Relaxed structures: Ag3BO3

In Ag3BO3, one Ag atom in 12 was replaced by Zn or Hg. All runs used one cell of 28 atoms, in which the atoms and the lattice relaxed.

Zn substituting for Ag in Ag3BO3 (R-3c), 1 in 12, relaxed in PBE (VASP):
28
Lattice="5.0322 2.7288 4.566 -5.1415 2.7789 4.6597 -0.0151 -5.6244 4.6826" pbc="T T T"
B 0.151 0.251 1.904
O -1.237 0.284 1.968
Ag 0.139 -2.827 3.712
Ag -2.74 1.357 4.137
Ag 2.389 1.144 4.214
O 0.393 1.022 5.025
B -0.327 -0.117 5.325
O -1.712 -0.031 5.437
O 0.297 -1.357 5.522
Ag 2.599 -1.305 5.986
Ag -0.178 2.653 6.309
O 0.837 -4.155 6.522
Ag -2.886 -1.469 6.532
O -4.285 1.842 6.54
Zn 0.006 -2.541 7.118
Ag 2.636 1.361 7.333
O 4.081 -1.91 7.592
O -0.912 4.096 7.724
Ag -2.487 1.247 7.75
O 1.549 -0.189 8.399
O -0.531 -1.388 8.555
B 0.171 -0.159 8.588
O -0.515 1.02 8.769
Ag -2.567 -1.318 9.649
Ag 2.687 -1.441 9.761
Ag -0.067 2.846 9.953
O 1.081 -0.267 12.135
B -0.311 -0.284 12.258

Hg substituting for Ag in Ag3BO3 (R-3c), 1 in 12, relaxed in PBE (VASP) (doubtful):
28
Lattice="4.9049 2.8884 4.7541 -5.1646 3.0202 4.9408 -0.0151 -5.5431 4.629" pbc="T T T"
B 0.051 -0.058 1.701
Ag -0.085 -2.727 4.071
Ag 2.372 1.459 4.154
Ag -2.676 1.602 4.232
B -0.153 0.19 5.346
O 0.551 1.384 5.292
O 0.508 -1.037 5.351
O -1.548 0.212 5.396
O 0.698 -4.389 6.231
Ag 2.327 -1.269 6.439
O 3.567 2.801 6.456
Ag -2.685 -1.167 6.59
O -4.403 1.77 6.737
Ag -0.072 3.025 6.681
Hg -0.418 -2.678 7.524
O 4.094 -1.505 7.592
Ag 2.401 1.552 7.714
O -3.862 -2.5 7.798
Ag -2.614 1.609 7.893
O -0.953 4.632 7.999
O -0.747 1.469 8.902
O 1.326 0.264 9.016
B -0.065 0.268 9.072
O -0.731 -0.921 9.293
Ag 2.438 -1.193 10.121
Ag -2.636 -1.089 10.174
Ag -0.185 3.089 10.191
B -0.349 0.327 12.565
